Relaxed structures: La2PtPd2

Films of La2PtPd2 were cut with (001), (010) or (100) faces. Each has the bulk's composition, and bare surfaces. Indices refer to the conventional cell of the ordered crystal (Immm). The in-plane lattice was held at the bulk's, and all atoms relaxed.

La2PtPd2 (Immm), relaxed in PBEsol:
{"group": "Immm", "cell": {"a": 4.117, "b": 6.671, "c": 8.043}, "sites": [["La", "4i", 0, 0, 0.2705], ["Pd", "4g", 0, 0.2972, 0], ["Pt", "2b", 0, 0.5, 0.5]]}

The (001) surface of La2PtPd2 (Immm), 12.1 Å film, relaxed in r2SCAN:
15
Lattice="6.7953 0 0 0 4.1908 0 0 0 24.738" pbc="T T F"
La 0 0 6.773
Pd 1.415 2.095 8.195
Pd 5.38 2.095 8.195
Pt 3.398 0 8.433
La 0 0 10.226
La 3.398 2.095 10.469
Pd 2.025 0 12.369
Pd 4.77 0 12.369
Pt 0 2.095 12.369
La 3.398 2.095 14.269
La 0 0 14.512
Pt 3.398 0 16.305
Pd 1.415 2.095 16.543
Pd 5.38 2.095 16.543
La 0 0 17.965

The (001) surface of La2PtPd2 (Immm), 12.1 Å film, relaxed in PBEsol:
15
Lattice="6.6708 0 0 0 4.1172 0 0 0 24.738" pbc="T T F"
La 0 0 6.791
Pd 1.401 2.059 8.218
Pd 5.269 2.059 8.218
Pt 3.335 0 8.457
La 0 0 10.209
La 3.335 2.059 10.506
Pd 1.973 0 12.369
Pd 4.698 0 12.369
Pt 0 2.059 12.369
La 3.335 2.059 14.232
La 0 0 14.529
Pt 3.335 0 16.281
Pd 1.401 2.059 16.52
Pd 5.269 2.059 16.52
La 0 0 17.947

The (010) surface of La2PtPd2 (Immm), 13.3 Å film, relaxed in r2SCAN:
20
Lattice="4.1908 0 0 0 8.0671 0 0 0 25.7049" pbc="T T F"
Pd 0 0 6.357
La 2.095 1.948 7.563
La 2.095 6.119 7.563
Pt 0 4.034 8.154
Pd 0 0 9.013
Pd 2.095 4.034 9.914
Pt 2.095 0 10.984
La 0 2.127 11.12
La 0 5.94 11.12
Pd 2.095 4.034 12.607
Pd 0 0 13.098
La 2.095 1.906 14.584
La 2.095 6.161 14.584
Pt 0 4.034 14.721
Pd 0 0 15.791
Pd 2.095 4.034 16.692
Pt 2.095 0 17.551
La 0 2.085 18.142
La 0 5.982 18.142
Pd 2.095 4.034 19.348

The (010) surface of La2PtPd2 (Immm), 13.3 Å film, relaxed in PBEsol:
20
Lattice="4.1172 0 0 0 8.0434 0 0 0 25.7049" pbc="T T F"
Pd 0 0 6.467
La 2.059 1.925 7.658
La 2.059 6.118 7.658
Pt 0 4.022 8.203
Pd 0 0 9.1
Pd 2.059 4.022 9.954
Pt 2.059 0 11.042
La 0 2.138 11.152
La 0 5.905 11.152
Pd 2.059 4.022 12.62
Pd 0 0 13.085
La 2.059 1.884 14.553
La 2.059 6.16 14.553
Pt 0 4.022 14.663
Pd 0 0 15.751
Pd 2.059 4.022 16.604
Pt 2.059 0 17.502
La 0 2.096 18.047
La 0 5.947 18.047
Pd 2.059 4.022 19.238

The (100) surface of La2PtPd2 (Immm), 12.4 Å film, relaxed in r2SCAN:
30
Lattice="6.7953 0 0 0 8.0671 0 0 0 23.2998" pbc="T T F"
La 3.398 1.963 6.463
La 3.398 6.105 6.463
Pt 0 0 6.604
Pd 1.337 4.034 6.578
Pd 5.458 4.034 6.578
Pd 2.08 0 8.429
Pd 4.715 0 8.429
La 0 2.133 8.492
Pt 3.398 4.034 8.489
La 0 5.934 8.492
Pt 0 0 10.611
La 3.398 1.851 10.618
Pd 1.373 4.034 10.582
Pd 5.423 4.034 10.582
La 3.398 6.216 10.618
Pd 2.025 0 12.718
Pd 4.77 0 12.718
La 0 2.183 12.682
Pt 3.398 4.034 12.689
La 0 5.885 12.682
Pt 0 0 14.811
La 3.398 1.9 14.808
La 3.398 6.167 14.808
Pd 1.317 4.034 14.871
Pd 5.478 4.034 14.871
Pd 2.061 0 16.722
Pd 4.735 0 16.722
Pt 3.398 4.034 16.696
La 0 2.071 16.836
La 0 5.996 16.836

The (100) surface of La2PtPd2 (Immm), 12.4 Å film, relaxed in PBEsol:
30
Lattice="6.6708 0 0 0 8.0434 0 0 0 23.2998" pbc="T T F"
La 3.335 1.941 6.55
La 3.335 6.103 6.55
Pt 0 0 6.676
Pd 1.324 4.022 6.653
Pd 5.347 4.022 6.653
Pd 2.026 0 8.508
Pd 4.645 0 8.508
La 0 2.147 8.545
La 0 5.897 8.545
Pt 3.335 4.022 8.556
Pt 0 0 10.624
La 3.335 1.831 10.635
Pd 1.358 4.022 10.607
Pd 5.313 4.022 10.607
La 3.335 6.212 10.635
Pd 1.977 0 12.693
Pd 4.694 0 12.693
La 0 2.191 12.664
Pt 3.335 4.022 12.676
La 0 5.853 12.664
Pt 0 0 14.744
La 3.335 1.875 14.755
Pd 1.309 4.022 14.792
Pd 5.362 4.022 14.792
La 3.335 6.168 14.755
Pd 2.011 0 16.646
Pd 4.66 0 16.646
Pt 3.335 4.022 16.624
La 0 2.081 16.75
La 0 5.963 16.75
